Relaxed structures: HfZrSbAs

One point defect at a time was put into HfZrSbAs: As vacancy (next to 6 Hf); Hf-on-Sb antisite; Sb interstitial. The perfect cell has 32 atoms. Its lattice was held, and the atoms relaxed.

A neutral As vacancy (next to 6 Hf) in HfZrSbAs (P-3m1), 32-atom cell, relaxed in r2SCAN:
{"group": "P-3m1", "cell": {"a": 7.837, "c": 13.255}, "sites": [["As", "1b", 0, 0, 0.5], ["As", "3e", 0, 0.5, 0], ["As", "3f", 0, 0.5, 0.5], ["Hf", "2d", "1/3", "2/3", 0.893], ["Hf", "6i", 0.1604, 0.3207, 0.1044], ["Sb", "2d", "1/3", "2/3", 0.2389], ["Sb", "6i", 0.1655, 0.3309, 0.7532], ["Zr", "2d", "1/3", "2/3", 0.6082], ["Zr", "6i", 0.1673, 0.3346, 0.3904]]}

A neutral As vacancy (next to 6 Hf) in HfZrSbAs (P-3m1), 32-atom cell, relaxed in PBEsol:
{"group": "P-3m1", "cell": {"a": 7.741, "c": 13.189}, "sites": [["As", "1b", 0, 0, 0.5], ["As", "3e", 0, 0.5, 0], ["As", "3f", 0, 0.5, 0.5], ["Hf", "2d", "1/3", "2/3", 0.8935], ["Hf", "6i", 0.1591, 0.3182, 0.1037], ["Sb", "2d", "1/3", "2/3", 0.2386], ["Sb", "6i", 0.1656, 0.3313, 0.7526], ["Zr", "2d", "1/3", "2/3", 0.6081], ["Zr", "6i", 0.1675, 0.3351, 0.3907]]}

A neutral Hf-on-Sb antisite in HfZrSbAs (P-3m1), 32-atom cell, relaxed in r2SCAN:
{"group": "P3m1", "cell": {"a": 7.837, "c": 13.255}, "sites": [["As", "1b", "1/3", "2/3", 0.0021], ["As", "1b", "1/3", "2/3", 0.4973], ["As", "3d", 0.3328, 0.1664, 0.4987], ["As", "3d", 0.3332, 0.1666, 0.0018], ["Hf", "1a", 0, 0, 0.1083], ["Hf", "1a", 0, 0, 0.7516], ["Hf", "1c", "2/3", "1/3", 0.8961], ["Hf", "3d", 0.1687, 0.3373, 0.8959], ["Hf", "3d", 0.5017, 0.0034, 0.108], ["Sb", "1c", "2/3", "1/3", 0.2472], ["Sb", "3d", 0.1669, 0.3337, 0.247], ["Sb", "3d", 0.5005, 0.001, 0.7533], ["Zr", "1a", 0, 0, 0.3899], ["Zr", "1c", "2/3", "1/3", 0.6058], ["Zr", "3d", 0.1693, 0.3386, 0.6057], ["Zr", "3d", 0.5019, 0.0037, 0.3902]]}

A neutral Hf-on-Sb antisite in HfZrSbAs (P-3m1), 32-atom cell, relaxed in PBEsol:
{"group": "P3m1", "cell": {"a": 7.741, "c": 13.189}, "sites": [["As", "1b", "1/3", "2/3", 0.0019], ["As", "1b", "1/3", "2/3", 0.4964], ["As", "3d", 0.3324, 0.1662, 0.499], ["As", "3d", 0.3329, 0.1664, 0.0018], ["Hf", "1a", 0, 0, 0.1083], ["Hf", "1a", 0, 0, 0.7507], ["Hf", "1c", "2/3", "1/3", 0.8964], ["Hf", "3d", 0.1684, 0.3369, 0.8959], ["Hf", "3d", 0.5014, 0.0028, 0.1077], ["Sb", "1c", "2/3", "1/3", 0.2476], ["Sb", "3d", 0.1669, 0.3337, 0.2477], ["Sb", "3d", 0.5006, 0.0011, 0.7528], ["Zr", "1a", 0, 0, 0.3906], ["Zr", "1c", "2/3", "1/3", 0.6055], ["Zr", "3d", 0.17, 0.3401, 0.6052], ["Zr", "3d", 0.502, 0.004, 0.3908]]}

A neutral Sb interstitial in HfZrSbAs (P-3m1), 32-atom cell, relaxed in r2SCAN:
{"group": "P3m1", "cell": {"a": 7.837, "c": 13.255}, "sites": [["As", "1c", "2/3", "1/3", 0.7402], ["As", "1c", "2/3", "1/3", 0.998], ["As", "3d", 0.1752, 0.3504, 0.4899], ["As", "3d", 0.1755, 0.351, 0.9912], ["Hf", "1a", 0, 0, 0.9124], ["Hf", "1b", "1/3", "2/3", 0.1049], ["Hf", "3d", 0.3311, 0.1656, 0.0954], ["Hf", "3d", 0.5085, 0.0171, 0.8806], ["Sb", "1a", 0, 0, 0.2294], ["Sb", "1b", "1/3", "2/3", 0.7502], ["Sb", "1c", "2/3", "1/3", 0.4789], ["Sb", "3d", 0.2672, 0.1336, 0.7448], ["Sb", "3d", 0.5037, 0.0074, 0.2375], ["Zr", "1a", 0, 0, 0.5729], ["Zr", "1b", "1/3", "2/3", 0.3733], ["Zr", "3d", 0.0043, 0.5022, 0.6077], ["Zr", "3d", 0.3043, 0.1522, 0.378]]}

A neutral Sb interstitial in HfZrSbAs (P-3m1), 32-atom cell, relaxed in PBEsol:
{"group": "P3m1", "cell": {"a": 7.741, "c": 13.189}, "sites": [["As", "1c", "2/3", "1/3", 0.7392], ["As", "1c", "2/3", "1/3", 0.9981], ["As", "3d", 0.1753, 0.3506, 0.4898], ["As", "3d", 0.1759, 0.3519, 0.991], ["Hf", "1a", 0, 0, 0.9124], ["Hf", "1b", "1/3", "2/3", 0.1057], ["Hf", "3d", 0.3302, 0.1651, 0.0951], ["Hf", "3d", 0.5088, 0.0175, 0.8807], ["Sb", "1a", 0, 0, 0.23], ["Sb", "1b", "1/3", "2/3", 0.7504], ["Sb", "1c", "2/3", "1/3", 0.4793], ["Sb", "3d", 0.2666, 0.1333, 0.7443], ["Sb", "3d", 0.5045, 0.0089, 0.2382], ["Zr", "1a", 0, 0, 0.573], ["Zr", "1b", "1/3", "2/3", 0.3731], ["Zr", "3d", 0.0046, 0.5023, 0.6073], ["Zr", "3d", 0.3047, 0.1524, 0.3783]]}
